Relaxed structures: RbAgF3

The amount of O in RbAgF3 was varied, by putting it in place of one F atom (site 2 of 2) in cells of 40 and 10 atoms. In each cell the atoms and the lattice relaxed.

RbAgF3 (I4/mcm), relaxed in r2SCAN+rVV10 (VASP):
{"group": "I4/mcm", "cell": {"a": 6.123, "c": 8.644}, "sites": [["Ag", "4d", 0, 0.5, 0], ["F", "4b", 0, 0.5, 0.25], ["F", "8h", 0.2466, 0.2534, 0.5], ["Rb", "4a", 0, 0, 0.25]]}

O substituting for F (site 2 of 2) in RbAgF3 (I4/mcm), 4.17% O, relaxed in PBEsol (Quantum ESPRESSO):
{"group": "I-4m2", "cell": {"a": 8.738, "c": 17.082}, "sites": [["Ag", "4e", 0, 0, 0.1249], ["Ag", "4e", 0, 0, 0.3749], ["Ag", "4f", 0, 0.5, 0.123], ["Ag", "4f", 0, 0.5, 0.6324], ["F", "2a", 0, 0, 0], ["F", "2b", 0, 0, 0.5], ["F", "2c", 0, 0.5, 0.25], ["F", "4e", 0, 0, 0.2499], ["F", "4f", 0, 0.5, 0.5059], ["F", "8i", 0, 0.2393, 0.8753], ["F", "8i", 0, 0.2416, 0.3761], ["F", "8i", 0, 0.2587, 0.1236], ["F", "8i", 0, 0.2596, 0.6277], ["O", "2d", 0, 0.5, 0.75], ["Rb", "8g", 0.2499, 0.2499, 0.5], ["Rb", "8h", 0.2487, 0.2513, 0.75]]}

O substituting for F (site 2 of 2) in RbAgF3 (I4/mcm), 16.7% O, relaxed in PBEsol (Quantum ESPRESSO):
10
Lattice="-3.1642 3.1626 3.9865 3.1895 -3.1882 4.0258 3.1927 3.2167 -4.0063" pbc="T T T"
F 1.721 1.466 -0.309
Ag -0.041 3.226 0.098
F 1.406 4.673 0.06
Rb 0.004 0.027 2.011
F 2.984 0.2 2.023
O 0.335 2.853 1.994
Rb 3.16 3.182 2.011
Ag -0.011 3.196 3.904
F 1.701 -1.409 4.089
F 1.421 1.764 4.218
